Relaxed structures: InAl2P2Sb

In InAl2P2Sb, every Sb atom was replaced by As or Bi. Each began in the structure of InAl2P2Sb, and the atoms and the lattice relaxed within its symmetry.

InAl2P2Sb (Imm2), relaxed in HSE06 (our DFT code):
{"group": "Imm2", "cell": {"a": 4.1, "b": 4.141, "c": 17.5}, "sites": [["Al", "2a", 0, 0, 0.3494], ["Al", "2a", 0, 0, 0.9963], ["In", "2a", 0, 0, 0.6539], ["P", "2b", 0, 0.5, 0.5684], ["P", "2b", 0, 0.5, 0.9236], ["Sb", "2b", 0, 0.5, 0.2584]]}

InAl2P2Sb (Imm2), relaxed in PBEsol (VASP):
{"group": "Imm2", "cell": {"a": 4.098, "b": 4.138, "c": 17.425}, "sites": [["Al", "2a", 0, 0, 0.3498], ["Al", "2a", 0, 0, 0.9964], ["In", "2a", 0, 0, 0.6535], ["P", "2b", 0, 0.5, 0.5682], ["P", "2b", 0, 0.5, 0.9239], ["Sb", "2b", 0, 0.5, 0.2581]]}

InAl2P2Sb (Imm2), relaxed in r2SCAN+SOC (our DFT code):
{"group": "Imm2", "cell": {"a": 4.103, "b": 4.144, "c": 17.52}, "sites": [["Al", "2a", 0, 0, 0.3494], ["Al", "2a", 0, 0, 0.9963], ["In", "2a", 0, 0, 0.6539], ["P", "2b", 0, 0.5, 0.5682], ["P", "2b", 0, 0.5, 0.9237], ["Sb", "2b", 0, 0.5, 0.2585]]}

InAl2P2Sb (Imm2), relaxed in LDA (CP2K):
{"group": "Imm2", "cell": {"a": 4.068, "b": 4.104, "c": 17.288}, "sites": [["Al", "2b", 0, 0.5, 0.3492], ["Al", "2b", 0, 0.5, 0.9965], ["In", "2b", 0, 0.5, 0.654], ["P", "2a", 0, 0, 0.5683], ["P", "2a", 0, 0, 0.9237], ["Sb", "2a", 0, 0, 0.2584]]}

InAl2P2As (Imm2), relaxed in HSE06 (our DFT code):
{"group": "Imm2", "cell": {"a": 4.005, "b": 4.021, "c": 17.063}, "sites": [["Al", "2a", 0, 0, 0.341], ["Al", "2a", 0, 0, 0.996], ["As", "2b", 0, 0.5, 0.2593], ["In", "2a", 0, 0, 0.6627], ["P", "2b", 0, 0.5, 0.5722], ["P", "2b", 0, 0.5, 0.9188]]}

InAl2P2As (Imm2), relaxed in r2SCAN+SOC (our DFT code):
{"group": "Imm2", "cell": {"a": 4.005, "b": 4.021, "c": 17.074}, "sites": [["Al", "2a", 0, 0, 0.3409], ["Al", "2a", 0, 0, 0.996], ["As", "2b", 0, 0.5, 0.2594], ["In", "2a", 0, 0, 0.6628], ["P", "2b", 0, 0.5, 0.5721], ["P", "2b", 0, 0.5, 0.9187]]}

InAl2P2As (Imm2), relaxed in LDA (CP2K):
{"group": "Imm2", "cell": {"a": 3.971, "b": 3.986, "c": 16.896}, "sites": [["Al", "2b", 0, 0.5, 0.3409], ["Al", "2b", 0, 0.5, 0.9961], ["As", "2a", 0, 0, 0.2593], ["In", "2b", 0, 0.5, 0.6626], ["P", "2a", 0, 0, 0.5721], ["P", "2a", 0, 0, 0.9188]]}

InAl2P2Bi (Imm2), relaxed in PBEsol (VASP):
{"group": "Imm2", "cell": {"a": 4.12, "b": 4.175, "c": 17.672}, "sites": [["Al", "2a", 0, 0, 0.3529], ["Al", "2a", 0, 0, 0.9963], ["Bi", "2b", 0, 0.5, 0.2583], ["In", "2a", 0, 0, 0.6501], ["P", "2b", 0, 0.5, 0.5666], ["P", "2b", 0, 0.5, 0.9257]]}

InAl2P2Bi (Imm2), relaxed in r2SCAN (our DFT code):
{"group": "Imm2", "cell": {"a": 4.13, "b": 4.183, "c": 17.753}, "sites": [["Al", "2b", 0, 0.5, 0.3526], ["Al", "2b", 0, 0.5, 0.9963], ["Bi", "2a", 0, 0, 0.2585], ["In", "2b", 0, 0.5, 0.6506], ["P", "2a", 0, 0, 0.5666], ["P", "2a", 0, 0, 0.9254]]}

InAl2P2Bi (Imm2), relaxed in LDA (CP2K):
{"group": "Imm2", "cell": {"a": 4.093, "b": 4.142, "c": 17.484}, "sites": [["Al", "2a", 0, 0, 0.3521], ["Al", "2a", 0, 0, 0.9964], ["Bi", "2b", 0, 0.5, 0.2584], ["In", "2a", 0, 0, 0.6509], ["P", "2b", 0, 0.5, 0.5669], ["P", "2b", 0, 0.5, 0.9253]]}

InAl2P2Bi (Imm2), held on the lattice of InAl2P2Sb, relaxed in HSE06 (our DFT code):
{"group": "Imm2", "cell": {"a": 4.103, "b": 4.143, "c": 17.483}, "sites": [["Al", "2a", 0, 0, 0.3527], ["Al", "2a", 0, 0, 0.9962], ["Bi", "2b", 0, 0.5, 0.2585], ["In", "2a", 0, 0, 0.6507], ["P", "2b", 0, 0.5, 0.5666], ["P", "2b", 0, 0.5, 0.9253]]}

InAl2P2Bi (Imm2), held on the lattice of InAl2P2Sb, relaxed in PBEsol (VASP):
{"group": "Imm2", "cell": {"a": 4.101, "b": 4.141, "c": 17.399}, "sites": [["Al", "2a", 0, 0, 0.3533], ["Al", "2a", 0, 0, 0.9963], ["Bi", "2b", 0, 0.5, 0.2584], ["In", "2a", 0, 0, 0.65], ["P", "2b", 0, 0.5, 0.5662], ["P", "2b", 0, 0.5, 0.9258]]}

InAl2P2Bi (Imm2), held on the lattice of InAl2P2Sb, relaxed in r2SCAN (our DFT code):
{"group": "Imm2", "cell": {"a": 4.106, "b": 4.147, "c": 17.504}, "sites": [["Al", "2a", 0, 0, 0.3529], ["Al", "2a", 0, 0, 0.9963], ["Bi", "2b", 0, 0.5, 0.2585], ["In", "2a", 0, 0, 0.6505], ["P", "2b", 0, 0.5, 0.5663], ["P", "2b", 0, 0.5, 0.9255]]}

InAl2P2Bi (Imm2), held on the lattice of InAl2P2Sb, relaxed in r2SCAN+SOC (our DFT code):
{"group": "Imm2", "cell": {"a": 4.105, "b": 4.146, "c": 17.503}, "sites": [["Al", "2a", 0, 0, 0.3529], ["Al", "2a", 0, 0, 0.9963], ["Bi", "2b", 0, 0.5, 0.2587], ["In", "2a", 0, 0, 0.6505], ["P", "2b", 0, 0.5, 0.5663], ["P", "2b", 0, 0.5, 0.9254]]}

InAl2P2Bi (Imm2), held on the lattice of InAl2P2Sb, relaxed in LDA (CP2K):
{"group": "Imm2", "cell": {"a": 4.071, "b": 4.107, "c": 17.263}, "sites": [["Al", "2a", 0, 0, 0.3524], ["Al", "2a", 0, 0, 0.9964], ["Bi", "2b", 0, 0.5, 0.2584], ["In", "2a", 0, 0, 0.6508], ["P", "2b", 0, 0.5, 0.5666], ["P", "2b", 0, 0.5, 0.9253]]}
